IrOTe (P3m1)

IrOTe was derived from PtOTe (P3m1; itself made from PtTe2 by substitution) by replacing Pt by Ir.

PBEsol: plane-wave DFT (GPAW), gave the structure
MACE-MPA-0: machine-learned potential, relaxed for itself
r2SCAN+rVV10: meta-GGA DFT (VASP), relaxed for itself
PBE+rVV10L: plane-wave DFT (VASP), relaxed for itself

Computing times, on virtual CPUs of a shared server
Method | k-points | One run
PBEsol (GPAW) | 12×12×9 | 1.7 min on 2 CPUs
PBE+rVV10L (VASP) | 12×12×9 | not given
r2SCAN+rVV10 (VASP) | 12×12×9 | not given
MACE-MPA-0 | n/a | under 1 s on 1 CPU
One run is the wall time to compute the 3-atom cell from scratch, at fixed geometry with those k-points, plus any analysis of its bands, orbitals and charges, which differs between methods.

A machine-learned potential finds that this structure, once disturbed, distorts and gains at least 189 meV per atom. The density of states is a broadened average over interpolated bands, and can be 20% or more from the value at the Fermi level itself. The Fermi velocity is from interpolated bands, which at times puts it 10 to 20% too low.

The crystal is trigonal (P3m1). Its primitive cell in extended XYZ format, in Å:
3
Lattice="3.508 0 0 -1.754 3.038 0 0 0 4.6077" pbc="T T T"
O 1.754 1.013 1.135
Te 0 0 3.271
Ir 0 2.025 0.202

Property | PBEsol | MACE-MPA-0 | r2SCAN+rVV10 | PBE+rVV10L
Formation energy (eV/atom) | −0.005 | −0.224 | n/a | −0.016
Volume per atom (Å³) | 16.37 | 18.33 | 16.88 | 17.00
Density of states at E_F (states/eV per atom) | 1.01 | n/a | 0.96 | 1.07
Highest phonon at Γ (cm⁻¹) | n/a | 273 | n/a | n/a
Mean Fermi velocity (10⁵ m/s) | 2.5 | n/a | 2.5 | 2.3

It has no band gap in PBEsol, and the states at the Fermi level are mainly Ir d and O p.

At 0 K, local-orbital PBE in the program CP2K finds no imaginary vibration at the zone centre, though MACE-MPA-0 finds almost no stiffness against one strain.